Nb4MoN5 (Amm2)

Nb4MoN5 was derived from Nb4VN5 (Amm2; itself made from NbN by substitution) by replacing V by Mo.

Our DFT code relaxed the cell in PBEsol, with our DFT code's soft PAW datasets, plane waves to 420 eV, Gaussian smearing of 0.1 eV. A copy was also relaxed with the machine-learned potential MACE-MPA-0 and r2SCAN (our DFT code).

Computing times, on virtual CPUs of a shared AMD EPYC server
Method | k-points | One run
PBEsol (our DFT code) | 12×7×7 | 96 s on 1 CPU
r2SCAN (our DFT code) | 12×7×7 | 2.4 min on 1 CPU
SCAN+rVV10 (VASP) | 12×7×7 | not given
HSE06 (our DFT code) | 11×7×7 | 2 min on 8 CPUs
HISS (our DFT code) | 11×7×7 | 2 min on 8 CPUs
MACE-MPA-0 | n/a | under 1 s on 1 CPU
One run is the wall time to compute the 10-atom cell from scratch, at fixed geometry with those k-points, plus any analysis of its bands, orbitals and charges, which differs between methods.

The resistivity is only the part that phonons cause in a perfect, ordered crystal, by the Boltzmann equation with harmonic phonons and no thermal expansion. In tests, half of 74 compounds measured 1.1 to 2 times r2SCAN's value, or 1.2 to 2.1 times PBEsol's, in part from their defects. A quarter measured more, carbides often several times as much, and a few about a third less than was computed. The mean over directions is the inverse of the mean conductivity, and is near a polycrystal's value.

Method | Formation energy (eV/atom) | Volume per atom (Å³) | Resistivity from phonons at 300 K (mean over directions), in μΩ cm | Bulk modulus (GPa)
PBEsol | −1.179 | 10.49 | 23.2 | 347
MACE-MPA-0 | −0.911 | 10.73 | n/a | 396
r2SCAN | −1.162 | 10.69 | 27.0 | n/a

It has no band gap in PBEsol, and the states at the Fermi level are mainly Nb d and Mo d. It has none in HSE06 or HISS either.

At 0 K, PBEsol finds no imaginary vibration in a supercell of 200 atoms.

The crystal is orthorhombic (Amm2). Its primitive cell in POSCAR format:
Nb4MoN5
1.0
2.8428 0 0
0 7.2981 2.5281
0 -7.2981 2.5281
N Mo Nb
5 1 4
Direct
0 0.9342 0.1315
0 0.5379 0.5379
0 0.1315 0.9342
0 0.7312 0.332
0 0.332 0.7312
0.5 0.868 0.868
0.5 0.268 0.4658
0.5 0.4658 0.268
0.5 0.0649 0.6665
0.5 0.6665 0.0649